Relaxed structures: Ba2V3O9

In Ba2V3O9, one V atom in 6 (site 1 of 3) was replaced by P or Y. All runs used one cell of 28 atoms, in which the atoms and the lattice relaxed.

P substituting for V (site 1 of 3) in Ba2V3O9 (P21), 1 in 6, spin-polarized, relaxed in r2SCAN:
28
Lattice="0.0045 -5.9179 -0.0078 -8.1642 0.0069 0.1167 3.9049 -0.0146 -8.5176" pbc="T T T"
O -2.219 -0.08 -8.069
O 0.458 -5.822 -7.666
Ba -2.989 -2.94 -7.661
V -1.033 -0.017 -6.906
O -4.711 -4.696 -6.735
O -4.91 -1.265 -6.578
Ba 1.248 -3.134 -6.227
O -1.266 -4.485 -5.946
O -1.166 -1.479 -5.916
P -4.809 -5.888 -5.776
O 2.209 -5.68 -4.924
O -3.448 -0.055 -4.895
O -3.243 -2.921 -4.835
V -2.285 -1.683 -4.318
V -2.088 -4.609 -4.152
O -1.184 -5.882 -3.617
O -0.995 -3.027 -3.634
O -6.319 -2.72 -3.533
V 0.539 -2.932 -2.645
O -3.15 -4.423 -2.478
O -3.042 -1.534 -2.48
Ba -5.443 -0.141 -2.245
O 0.729 -4.316 -1.704
O 0.562 -1.621 -1.59
V -3.199 -2.971 -1.482
Ba -1.266 -5.893 -0.705
O -4.621 -2.865 -0.625
O -1.924 -3.022 -0.385

P substituting for V (site 1 of 3) in Ba2V3O9 (P21), 1 in 6, spin-polarized, relaxed in PBEsol:
28
Lattice="0.0049 -5.7887 -0.009 -8.2931 0.0073 0.1075 3.9578 -0.0164 -8.462" pbc="T T T"
O -2.12 -0.048 -8.018
Ba -2.965 -2.885 -7.599
O 0.558 -5.69 -7.517
O -4.756 -4.588 -6.796
V -0.967 -0.013 -6.817
O -4.963 -1.289 -6.573
Ba 1.34 -3.103 -6.181
O -1.198 -4.362 -5.852
P -4.827 -5.763 -5.801
O -1.143 -1.478 -5.843
O -3.426 -0.057 -4.969
O -3.249 -2.905 -4.851
O -5.936 -5.502 -4.789
V -2.314 -1.615 -4.296
V -2.142 -4.475 -4.127
O -1.256 -0.005 -3.552
O -1.091 -2.953 -3.509
O -6.542 -2.609 -3.51
V 0.474 -2.858 -2.575
O -3.263 -4.366 -2.506
O -3.191 -1.477 -2.529
Ba -5.599 -0.166 -2.231
O 0.701 -4.257 -1.667
V -3.339 -2.906 -1.526
O 0.538 -1.571 -1.487
Ba -1.364 -5.77 -0.735
O -4.794 -2.799 -0.724
O -2.088 -2.937 -0.397

P substituting for V (site 1 of 3) in Ba2V3O9 (P21), 1 in 6, spin-polarized, relaxed in r2SCAN+D3(BJ)-ATM:
28
Lattice="0.0036 -5.9308 -0.0074 -8.0466 0.0057 0.1246 3.8574 -0.0135 -8.4863" pbc="T T T"
O -2.263 -0.088 -8.042
O 0.416 -5.833 -7.708
Ba -2.981 -2.942 -7.629
V -1.051 -0.018 -6.908
O -4.668 -4.705 -6.669
O -4.867 -1.26 -6.534
Ba 1.193 -3.127 -6.208
O -1.277 -4.499 -5.946
O -1.166 -1.479 -5.914
P -4.783 -5.902 -5.722
O 2.103 -5.704 -4.894
O -3.217 -2.925 -4.793
O -3.433 -0.059 -4.822
V -2.249 -1.69 -4.296
V -2.048 -4.622 -4.134
O -0.936 -3.039 -3.667
O -1.136 -5.893 -3.618
O -6.145 -2.736 -3.522
V 0.582 -2.942 -2.66
O -3.069 -4.425 -2.44
O -2.954 -1.542 -2.442
Ba -5.326 -0.135 -2.223
O 0.755 -4.319 -1.708
O 0.582 -1.626 -1.616
V -3.111 -2.976 -1.441
Ba -1.206 -5.903 -0.696
O -4.516 -2.868 -0.556
O -1.824 -3.03 -0.363

P substituting for V (site 1 of 3) in Ba2V3O9 (P21), 1 in 6, spin-polarized, relaxed in HSE06:
28
Lattice="0.0107 -5.8765 -0.0094 -8.3523 0.0153 0.0921 3.9692 -0.0209 -8.5229" pbc="T T T"
O -2.089 -0.076 -8.086
Ba -2.984 -2.918 -7.678
O 0.549 -5.781 -7.52
V -0.981 -0.016 -6.863
O -4.753 -4.672 -6.833
O -4.982 -1.269 -6.61
Ba 1.37 -3.164 -6.206
O -1.244 -4.451 -5.92
O -1.162 -1.467 -5.889
P -4.827 -5.84 -5.842
O -3.454 -0.049 -5.005
O -3.264 -2.896 -4.892
O -5.934 -5.577 -4.844
V -2.339 -1.666 -4.333
V -2.151 -4.573 -4.165
O -1.274 -5.834 -3.596
O -1.103 -2.998 -3.557
O -6.643 -2.651 -3.541
V 0.447 -2.902 -2.6
O -3.29 -4.4 -2.547
O -3.195 -1.519 -2.544
Ba -5.655 -0.158 -2.279
O 0.672 -4.292 -1.702
V -3.378 -2.954 -1.564
O 0.495 -1.618 -1.526
O -4.841 -2.856 -0.813
Ba -1.378 -5.857 -0.711
O -2.173 -3.002 -0.409

Y substituting for V (site 1 of 3) in Ba2V3O9 (P21), 1 in 6, spin-polarized, relaxed in r2SCAN:
28
Lattice="-0.0152 -6.13 -0.1025 -8.4835 -0.0276 -0.3113 3.6324 -0.1358 -8.884" pbc="T T T"
Ba -3.707 -3.236 -8.71
O -0.101 -6.142 -8.046
O 3.112 -4.925 -7.86
O -2.743 -0.417 -7.842
O 2.826 -1.802 -7.596
V -1.361 -0.167 -6.936
Y -4.929 -0.299 -6.674
Ba 1.247 -3.602 -6.612
O -1.484 -4.746 -6.093
O -1.127 -1.554 -5.84
O -6.36 -5.641 -5.448
O -3.558 -2.718 -5.449
O -3.212 -0.151 -4.998
V -2.551 -1.746 -4.652
V -2.036 -4.86 -4.34
O 1.561 -2.64 -3.953
O -1.285 -3.235 -3.872
O -1.054 -5.918 -3.667
O -3.412 -4.656 -3.118
Ba -6.069 -0.088 -3.1
V 0.341 -2.966 -2.895
O -3.155 -1.711 -2.902
O 0.63 -4.358 -1.999
V -3.622 -3.219 -2.036
O 0.327 -1.689 -1.793
O -5.191 -3.08 -1.57
O -2.675 -3.398 -0.709
Ba -1.551 -0.084 -0.686

Y substituting for V (site 1 of 3) in Ba2V3O9 (P21), 1 in 6, spin-polarized, relaxed in PBEsol:
28
Lattice="-0.1782 -6.076 -0.1716 -8.5347 -0.2557 -0.3504 3.6096 -0.1381 -8.8825" pbc="T T T"
Ba -3.883 -3.685 -8.899
O -2.924 -6.345 -7.981
O -0.244 -6.115 -8.04
O 2.896 -5.036 -8.016
O 2.866 -1.929 -7.633
V -1.537 -6.239 -7.044
Y -4.907 -0.637 -6.776
Ba 1.177 -3.675 -6.687
O -1.563 -4.721 -6.073
O -1.183 -1.604 -5.835
O -6.485 -5.92 -5.629
O -3.66 -2.672 -5.493
O -3.404 -6.219 -5.191
V -2.61 -1.755 -4.668
V -2.217 -4.883 -4.352
O 1.409 -2.674 -4.055
O -1.426 -3.265 -3.869
O -1.264 -5.972 -3.667
Ba -6.21 -0.555 -3.23
O -3.57 -4.642 -3.141
V 0.223 -3.053 -2.969
O -3.273 -1.713 -2.929
O 0.581 -4.457 -2.111
V -3.784 -3.2 -2.073
O 0.228 -1.812 -1.827
O -5.367 -2.964 -1.674
O -2.891 -3.359 -0.702
Ba -1.628 -0.267 -0.66

Y substituting for V (site 1 of 3) in Ba2V3O9 (P21), 1 in 6, spin-polarized, relaxed in r2SCAN+D3(BJ)-ATM:
28
Lattice="-0.0424 -6.1076 -0.1173 -8.4198 -0.0663 -0.2974 3.6157 -0.1421 -8.7936" pbc="T T T"
Ba -3.676 -3.293 -8.565
O -0.157 -6.129 -8.065
O 3.045 -4.916 -7.762
O -2.76 -0.431 -7.803
O 2.781 -1.816 -7.515
V -1.369 -0.178 -6.916
Y -4.929 -0.362 -6.561
Ba 1.191 -3.592 -6.539
O -1.512 -4.731 -6.092
O -1.115 -1.569 -5.829
O -3.543 -2.722 -5.398
O -6.379 -5.686 -5.347
O -3.181 -0.161 -4.953
V -2.515 -1.757 -4.616
V -2.028 -4.856 -4.327
O -6.827 -2.719 -4.197
O -1.256 -3.236 -3.859
O -1.035 -5.919 -3.679
O -3.378 -4.654 -3.077
Ba -5.985 -0.166 -2.99
V 0.359 -2.981 -2.86
O -3.112 -1.707 -2.864
O 0.626 -4.373 -1.957
V -3.599 -3.21 -2.003
O 0.333 -1.705 -1.76
O -5.165 -3.044 -1.54
O -2.658 -3.388 -0.677
Ba -1.524 -0.081 -0.695
